Relaxed structures: MgGeAsP

In MgGeAsP, every Ge atom was replaced by Si, Sn or Pb. Each began in the structure of MgGeAsP, and the atoms and the lattice relaxed within its symmetry.

MgSiAsP (I212121), relaxed in LDA (CP2K):
{"group": "I2_12_12_1", "cell": {"a": 5.731, "b": 5.815, "c": 10.38}, "sites": [["As", "4a", 0.2165, 0.5, 0.25], ["Mg", "4c", 0, 0.25, 0.6187], ["P", "4b", 0.25, 0.0451, 0], ["Si", "4c", 0, 0.25, 0.1205]]}

MgPbAsP (I212121), relaxed in PBEsol (our DFT code):
{"group": "I2_12_12_1", "cell": {"a": 5.966, "b": 6.103, "c": 12.097}, "sites": [["As", "4a", 0.2262, 0.5, 0.75], ["Mg", "4c", 0, 0.25, 0.6144], ["P", "4b", 0.25, 0.0015, 0.5], ["Pb", "4c", 0, 0.25, 0.1254]]}

MgPbAsP (I212121), relaxed in LDA (CP2K):
{"group": "I2_12_12_1", "cell": {"a": 5.926, "b": 6.027, "c": 11.876}, "sites": [["As", "4a", 0.2344, 0.5, 0.75], ["Mg", "4c", 0, 0.25, 0.6168], ["P", "4b", 0.25, 0.0018, 0], ["Pb", "4c", 0, 0.25, 0.1245]]}

MgSnAsP (I212121), held on the lattice of MgGeAsP, relaxed in r2SCAN (our DFT code):
{"group": "I2_12_12_1", "cell": {"a": 5.819, "b": 5.899, "c": 10.864}, "sites": [["As", "4a", 0.2379, 0.5, 0.75], ["Mg", "4c", 0, 0.25, 0.6144], ["P", "4b", 0.25, 0.0068, 0], ["Sn", "4c", 0, 0.25, 0.1248]]}

MgSnAsP (I212121), held on the lattice of MgGeAsP, relaxed in PBEsol (our DFT code):
{"group": "I2_12_12_1", "cell": {"a": 5.814, "b": 5.912, "c": 10.801}, "sites": [["As", "4a", 0.2345, 0.5, 0.75], ["Mg", "4c", 0, 0.25, 0.6119], ["P", "4b", 0.25, 0.0089, 0], ["Sn", "4c", 0, 0.25, 0.1261]]}

MgSnAsP (I212121), held on the lattice of MgGeAsP, relaxed in LDA (CP2K):
{"group": "I2_12_12_1", "cell": {"a": 5.76, "b": 5.853, "c": 10.761}, "sites": [["As", "4a", 0.2391, 0.5, 0.75], ["Mg", "4c", 0, 0.25, 0.6141], ["P", "4b", 0.25, 0.0102, 0], ["Sn", "4c", 0, 0.25, 0.1254]]}
